Trigonal Ca3CoNiO6 from first principles

The starting structure is that of Ca3RhFeO6 (R-3c), with Fe replaced by Ni, and Rh replaced by Co.

VASP relaxed the atoms and the lattice in PBE+U, with PBE PAW potentials (O, Ca_pv, Co, Ni_pv), a 520 eV cutoff, Gaussian smearing of 0.05 eV, U = 3.32 eV on Co d, U = 6.2 eV on Ni d and 4×4×4 k-points along the computed cell's own vectors. r2SCAN was run once at that geometry, with no U, from the same starting spins. The spins are collinear and spin–orbit coupling is left out, so no moment has an orbital part. An atom's moment is the part within a sphere round it, so the atoms' moments needn't add up to the cell's. In a test, such moments on V to Ni lay typically 0.2 to 0.4 μB from measured ordered moments. In a test, a search of spin orders like the one below ended with antiparallel spins for three in four known antiferromagnets, and with parallel ones for seven in eight ferromagnets.

Computing times, on virtual CPUs of a shared Intel Xeon server
Method | k-points | Work | Runs | Total CPU time
PBE+U (VASP) | 4×4×4 | 1 cell of 22 atoms, relaxed | 20 | 15 h
r2SCAN (VASP) | 4×4×4 | 1 cell of 22 atoms, fixed geometry | 1 | 40 min
A total includes any relaxation, mostly from another method's geometry, and further runs for band edges, spin states, other properties or references, whose cells and meshes can differ.

The PBE+U formation energy is against the pure elements, each relaxed by the same method but with no U on Co or Ni. It includes the fitted corrections of Wang et al. (2021) that the Materials Project uses: −0.687 eV for each O, −1.638 eV for each Co and −2.541 eV for each Ni. In a test on known compounds, such values lay typically 0.05 eV per atom from measured enthalpies, and over 0.18 in one case of ten. It doesn't show whether the crystal is stable against other compounds.

Net spin moment of the 22-atom cell: PBE+U gives 6.00 μB, r2SCAN gives 6.00 μB
Formation energy: PBE+U gives −2.391 eV/atom
Volume: PBE+U gives 11.52 Å³ per atom

In PBE+U the state given has parallel spins, and a gap at the computed k-points. Its spins started with sizes of 0.6 μB on Co and 1 μB on Ni. The crystal was first relaxed from a start with parallel spins, and two other patterns of signs were then tried at that geometry. The first state is the one given. The nearest other had antiparallel spins that don't cancel, with a net moment of 2.00 μB for this cell, and lay 6 meV per atom of Co or Ni above it. So small a difference leaves the true order open. The same was done from high starting moments on Co and Ni, which ended 61 meV per atom higher, with up to 2.4 μB on Co or Ni. The relaxation kept the symmetry of the atoms and their starting spins. Any distortions of under 0.02 Å were then averaged out.

The crystal is trigonal, R-3c (No. 167, hexagonal axes), with a = 9.117 Å, c = 10.562 Å. These and the sites are of the conventional cell, and the computed one has 22 atoms.

Element | Site | Position | Spin moment in PBE+U (μB) | Spin moment in r2SCAN (μB)
O | 36f | 0.1799, 0.0304, 0.1078 | 0.02 | 0.11
Ca | 18e | 0, 0.3664, 1/4 | 0.01 | 0.00
Co | 6b | 0, 0, 0 | 1.06 | 0.57
Ni | 6a | 0, 0, 1/4 | 1.77 | 1.70